Relaxed structures: MgHOF

In MgHOF, one O atom in 8 was replaced by N or P. All runs used one cell of 32 atoms, in which the atoms and the lattice relaxed.

MgHOF (Pnma), relaxed in HSE06 (VASP):
{"group": "Pnma", "cell": {"a": 10.108, "b": 3.087, "c": 4.648}, "sites": [["F", "4c", 0.2068, 0.75, 0.2511], ["H", "4c", 0.067, 0.75, 0.5829], ["Mg", "4c", 0.1318, 0.25, 0.0096], ["O", "4c", 0.0484, 0.75, 0.7858]]}

MgHOF (Pnma), relaxed in PBEsol (VASP):
{"group": "Pnma", "cell": {"a": 10.09, "b": 3.089, "c": 4.581}, "sites": [["F", "4c", 0.2044, 0.75, 0.2603], ["H", "4c", 0.07, 0.75, 0.5738], ["Mg", "4c", 0.1311, 0.25, 0.0125], ["O", "4c", 0.0494, 0.75, 0.7825]]}

N substituting for O in MgHOF (Pnma), 1 in 8, spin-polarized, relaxed in HSE06 (VASP):
32
Lattice="-0.0111 3.0745 4.6966 -0.0111 -3.0745 4.6966 10.1658 0 -0.0245" pbc="T T T"
F 2.103 -0.767 1.171
N 4.679 0.769 1.194
H 9.508 0.769 1.94
Mg 6.474 0.769 2.29
Mg 3.7 -0.766 2.416
H 0.645 -0.775 2.767
O 5.554 -0.762 3.311
F 8.038 -2.306 3.545
F 2.958 0.769 3.532
F 8.062 0.769 3.528
O 0.473 -0.767 3.713
O 0.473 2.304 3.713
H 5.726 -0.801 4.257
H 5.726 2.338 4.257
Mg 8.818 -0.768 4.654
Mg 8.818 2.305 4.654
Mg 1.327 -2.306 4.751
Mg 1.322 0.769 4.755
H 4.413 -2.306 4.907
H 4.369 0.769 5.095
O 9.676 -2.306 5.692
O 9.682 0.769 5.693
F 2.092 -0.77 5.868
F 7.227 -0.738 5.891
F 7.227 2.276 5.891
O 4.559 0.769 6.039
H 9.478 0.769 6.632
Mg 6.409 0.769 6.986
Mg 3.689 -0.771 7.113
H 0.634 -0.762 7.464
O 5.543 -0.776 8.008
F 2.897 0.769 8.166

N substituting for O in MgHOF (Pnma), 1 in 8, spin-polarized, relaxed in PBEsol (VASP):
32
Lattice="-0.0064 3.0729 4.6201 -0.0064 -3.0729 4.6201 10.1628 0 -0.014" pbc="T T T"
F 2.081 -0.765 1.194
N 4.672 0.768 1.172
H 9.475 0.768 1.963
Mg 6.466 0.768 2.251
Mg 3.71 -0.762 2.392
H 0.679 -0.772 2.675
O 5.563 -0.766 3.285
F 8.09 0.768 3.435
F 2.985 0.768 3.527
O 0.487 -0.765 3.634
O 0.487 2.302 3.634
H 5.745 -0.817 4.246
H 5.745 2.354 4.246
Mg 8.83 -0.768 4.573
Mg 8.83 2.304 4.573
Mg 1.325 -2.305 4.684
Mg 1.318 0.768 4.693
H 4.392 -2.305 4.799
H 4.351 0.768 4.964
O 9.669 -2.305 5.626
O 9.674 0.768 5.63
F 2.074 -0.772 5.814
F 7.207 -0.74 5.761
F 7.207 2.276 5.761
O 4.563 0.768 5.92
H 9.449 0.768 6.581
Mg 6.411 0.768 6.864
Mg 3.703 -0.775 7.012
H 0.673 -0.764 7.296
O 5.556 -0.77 7.905
F 2.918 0.768 8.06
F 8.059 0.768 8.068

N substituting for O in MgHOF (Pnma), 1 in 8, spin-polarized, relaxed in r2SCAN (VASP):
32
Lattice="-0.0108 3.0587 4.6345 -0.0108 -3.0587 4.6345 10.1254 0 -0.0238" pbc="T T T"
F 7.211 -0.794 1.185
N 4.665 0.765 1.163
H 9.481 0.765 1.953
Mg 6.449 0.765 2.268
Mg 3.685 -0.761 2.378
H 0.632 -0.771 2.691
O 5.525 -0.757 3.29
F 8.001 -2.294 3.504
F 2.939 0.765 3.482
F 8.028 0.765 3.489
O 0.46 -0.763 3.64
O 0.46 2.292 3.64
H 5.7 -0.803 4.239
H 5.7 2.332 4.239
Mg 8.784 -0.764 4.6
Mg 8.784 2.293 4.6
Mg 1.322 -2.294 4.679
Mg 1.317 0.765 4.685
H 4.396 -2.294 4.814
H 4.371 0.765 4.988
O 9.647 -2.294 5.639
O 9.653 0.765 5.641
F 2.086 -0.766 5.782
F 7.2 -0.736 5.82
F 2.086 2.295 5.782
O 4.553 0.765 5.936
H 9.452 0.765 6.584
Mg 6.385 0.765 6.902
Mg 3.674 -0.769 7.013
H 0.621 -0.759 7.326
O 5.514 -0.772 7.925
F 2.879 0.765 8.047

P substituting for O in MgHOF (Pnma), 1 in 8, spin-polarized, relaxed in HSE06 (VASP):
32
Lattice="-0.0003 3.0923 4.9826 -0.0003 -3.0923 4.9826 10.2967 0 0.0013" pbc="T T T"
F 7.556 -0.822 1.573
H 9.807 0.773 2.061
Mg 3.68 -0.796 2.537
Mg 6.801 0.773 2.622
H 0.569 -0.817 3.078
O 5.616 -0.709 3.389
F 2.931 0.773 3.642
F 8.088 -2.319 4.028
O 0.445 -0.772 4.029
F 8.143 0.773 4.042
O 0.445 2.318 4.029
H 5.699 -0.837 4.345
H 5.699 2.383 4.345
H 4.099 -2.319 4.742
Mg 1.352 -2.319 5.036
Mg 1.359 0.773 5.026
Mg 8.962 -0.782 5.099
Mg 8.962 2.328 5.099
H 4.486 0.773 5.531
P 4.885 -2.319 5.882
O 9.886 -2.319 6.087
F 2.158 -0.766 6.114
O 9.897 0.773 6.072
F 2.158 2.312 6.114
O 4.645 0.773 6.479
F 7.555 -0.724 6.556
H 9.716 0.773 7.014
Mg 3.68 -0.75 7.519
Mg 6.538 0.773 7.492
H 0.569 -0.729 8.06
O 5.616 -0.838 8.371
F 2.734 0.773 8.432

P substituting for O in MgHOF (Pnma), 1 in 8, spin-polarized, relaxed in PBEsol (VASP):
32
Lattice="0.0115 3.09 4.892 0.0115 -3.09 4.892 10.2942 0 0.0262" pbc="T T T"
F 7.526 -0.806 1.516
H 9.775 0.772 2.102
Mg 3.709 -0.795 2.513
Mg 6.79 0.772 2.611
H 0.622 -0.814 2.974
O 5.624 -0.72 3.361
F 2.973 0.772 3.626
F 8.128 -2.317 3.915
O 0.472 -0.767 3.937
O 0.472 2.312 3.937
F 8.195 0.772 3.951
H 5.7 -0.928 4.329
H 5.7 2.473 4.329
H 3.976 -2.317 4.702
Mg 1.356 -2.317 4.962
Mg 8.984 -0.784 5.011
Mg 1.376 0.772 4.958
Mg 8.984 2.329 5.011
H 4.505 0.772 5.364
P 4.909 -2.317 5.752
O 9.888 -2.317 6.025
F 2.164 -0.778 6.049
O 9.904 0.772 6.017
F 2.164 2.323 6.049
O 4.664 0.772 6.328
F 7.538 -0.739 6.408
H 9.695 0.772 6.97
Mg 6.552 0.772 7.333
Mg 3.721 -0.75 7.405
H 0.633 -0.731 7.866
O 5.636 -0.825 8.253
F 2.751 0.772 8.29

P substituting for O in MgHOF (Pnma), 1 in 8, spin-polarized, relaxed in r2SCAN (VASP):
32
Lattice="-0.0056 3.0819 4.897 -0.0056 -3.0819 4.897 10.2584 0 -0.0096" pbc="T T T"
F 7.517 -0.823 1.513
H 9.762 0.77 2.055
Mg 3.665 -0.793 2.504
Mg 6.773 0.77 2.554
H 0.574 -0.815 2.981
O 5.599 -0.703 3.343
F 2.926 0.77 3.614
F 8.057 -2.311 3.925
O 0.435 -0.766 3.934
F 8.128 0.77 3.942
O 0.435 2.307 3.934
H 5.697 -0.835 4.303
H 5.697 2.376 4.303
H 4.064 -2.311 4.634
Mg 1.336 -2.311 4.949
Mg 1.348 0.77 4.946
Mg 8.927 -0.778 4.993
Mg 8.927 2.319 4.993
H 4.452 0.77 5.394
P 4.849 -2.311 5.769
O 9.84 -2.311 5.992
F 2.135 -0.769 6.026
O 9.859 0.77 5.984
F 2.135 2.31 6.026
O 4.619 0.77 6.345
F 7.511 -0.718 6.411
H 9.66 0.77 6.927
Mg 3.659 -0.748 7.401
Mg 6.51 0.77 7.353
H 0.568 -0.726 7.878
O 5.593 -0.838 8.241
F 2.692 0.77 8.279
